Crystal record: InAu3S2 (Pmma)

This crystal was built from InCu3O2 (Pmma; itself made from Cu2O by substitution) by replacing Cu by Au, then replacing O by S.

Method
The geometry is from PBEsol (Quantum ESPRESSO, 50 Ry cutoff) under symmetry constraints.

Computing times, on virtual CPUs of a shared Intel Xeon server
Method | k-points | One run
PBEsol (Quantum ESPRESSO) | 4×5×6 | 2.7 min on 16 CPUs
r2SCAN+D3(BJ) (VASP) | 4×5×6 | not given
HSE06+D3(BJ) (VASP) | 2×3×3 | not given
One run is the wall time to compute the 12-atom cell from scratch, at fixed geometry with those k-points, plus any analysis of its bands, orbitals and charges, which differs between methods.

The cell's proportions changed by 39% as it relaxed. A machine-learned potential finds that this structure, once disturbed, distorts and gains at least 45 meV per atom. The formation energy's elemental references include the S8 molecule.

Structure
The crystal is orthorhombic (Pmma). Its primitive cell in fractional coordinates:
a, b, c = 8.123, 5.878, 6.656 Å; α, β, γ = 90°, 90°, 90°
S 0.75 0 0.6896
S 0.25 0 0.3104
S 0.25 0.5 0.8368
S 0.75 0.5 0.1632
Au 0.75 0.7544 0.4239
Au 0.75 0.2456 0.4239
Au 0 0.5 0
Au 0.25 0.2456 0.5761
Au 0.25 0.7544 0.5761
Au 0.5 0.5 0
In 0.5 0 0
In 0 0 0

Properties
Property | PBEsol
Formation energy (eV/atom) | 0.020
Volume per atom (Å³) | 26.48

It has no band gap in PBEsol. The machine-learned potential MACE-MPA-0 has no result, as it relaxes the crystal to another structure.